Relaxed structures: Ni2V2O7

In Ni2V2O7, a fraction x of the Ni atoms was replaced by Mn. Every composition used one cell of 11 atoms with 2 of these sites, and the atoms and the lattice relaxed.

Ni2V2O7 (C2/m), spin-polarized, relaxed in PBEsol:
{"group": "C2/m", "cell": {"a": 6.113, "b": 8.476, "c": 4.923, "beta": 100.43}, "sites": [["Ni", "4g", 0, 0.3181, 0], ["O", "2c", 0, 0, 0.5], ["O", "4i", 0.0807, 0.5, 0.27], ["O", "8j", 0.2308, 0.1711, 0.2025], ["V", "4i", 0.2474, 0.5, 0.6097]]}

Ni2V2O7 (C2/m), spin-polarized, relaxed in HSE06:
{"group": "C2/m", "cell": {"a": 6.264, "b": 8.584, "c": 4.918, "beta": 101.39}, "sites": [["Ni", "4g", 0, 0.3179, 0], ["O", "2c", 0, 0, 0.5], ["O", "4i", 0.0842, 0.5, 0.2767], ["O", "8j", 0.2305, 0.1651, 0.2061], ["V", "4i", 0.2466, 0, 0.394]]}

MnNiV2O7 (C2), spin-polarized, not the ground state, relaxed in r2SCAN:
{"group": "C2", "cell": {"a": 6.345, "b": 8.556, "c": 4.975, "beta": 102.4}, "sites": [["Mn", "2a", 0, 0.3073, 0], ["Ni", "2a", 0, 0.676, 0], ["O", "2b", 0, 0.0362, 0.5], ["O", "4c", 0.0803, 0.492, 0.2772], ["O", "4c", 0.2048, 0.8323, 0.2253], ["O", "4c", 0.2418, 0.1633, 0.1848], ["V", "4c", 0.2426, 0.0027, 0.3964]]}

MnNiV2O7 (C2), spin-polarized, not the ground state, relaxed in HSE06 (doubtful: it relaxed to a cell whose proportions differ from the given one's by over 8%):
{"group": "C2", "cell": {"a": 6.811, "b": 8.444, "c": 4.909, "beta": 105.14}, "sites": [["Mn", "2a", 0, 0.2978, 0], ["Ni", "2a", 0, 0.6695, 0], ["O", "2b", 0, 0.065, 0.5], ["O", "4c", 0.0991, 0.4868, 0.279], ["O", "4c", 0.1799, 0.8361, 0.2432], ["O", "4c", 0.2495, 0.1538, 0.1796], ["V", "4c", 0.2208, 0.0071, 0.4062]]}

Mn2V2O7 (C2/m), spin-polarized, relaxed in r2SCAN:
{"group": "C2/m", "cell": {"a": 6.419, "b": 8.693, "c": 4.997, "beta": 102.23}, "sites": [["Mn", "4g", 0, 0.3123, 0], ["O", "2c", 0, 0, 0.5], ["O", "4i", 0.0804, 0.5, 0.2794], ["O", "8j", 0.2295, 0.1647, 0.2054], ["V", "4i", 0.2445, 0, 0.3975]]}
